Relaxed structures: TaNbRuCo3

In TaNbRuCo3, every Ru atom was replaced by Ag or Pt. Each began in the structure of TaNbRuCo3, and the atoms and the lattice relaxed within its symmetry.

TaNbRuCo3 (R3m), spin-polarized, relaxed in r2SCAN (VASP):
{"group": "R3m", "cell": {"a": 4.757, "c": 12.469}, "sites": [["Co", "9b", 0, 0.5, 0.1251], ["Nb", "3a", 0, 0, 0.0059], ["Ru", "3a", 0, 0, 0.6249], ["Ta", "3a", 0, 0, 0.244]]}

TaNbAgCo3 (R3m), unstable to distortion according to a learned potential, relaxed in PBEsol (GPAW):
{"group": "R3m", "cell": {"a": 4.835, "c": 11.978}, "sites": [["Ag", "3a", 0, 0, 0.6308], ["Co", "9b", 0.0029, 0.5014, 0.1296], ["Nb", "3a", 0, 0, 0.994], ["Ta", "3a", 0, 0, 0.2366]]}

TaNbPtCo3 (R3m), unstable to distortion according to a learned potential, relaxed in PBEsol (GPAW):
{"group": "R3m", "cell": {"a": 4.758, "c": 12.181}, "sites": [["Co", "9b", 0.1669, 0.3337, 0.2096], ["Nb", "3a", 0, 0, 0.9904], ["Pt", "3a", 0, 0, 0.3763], ["Ta", "3a", 0, 0, 0.7545]]}
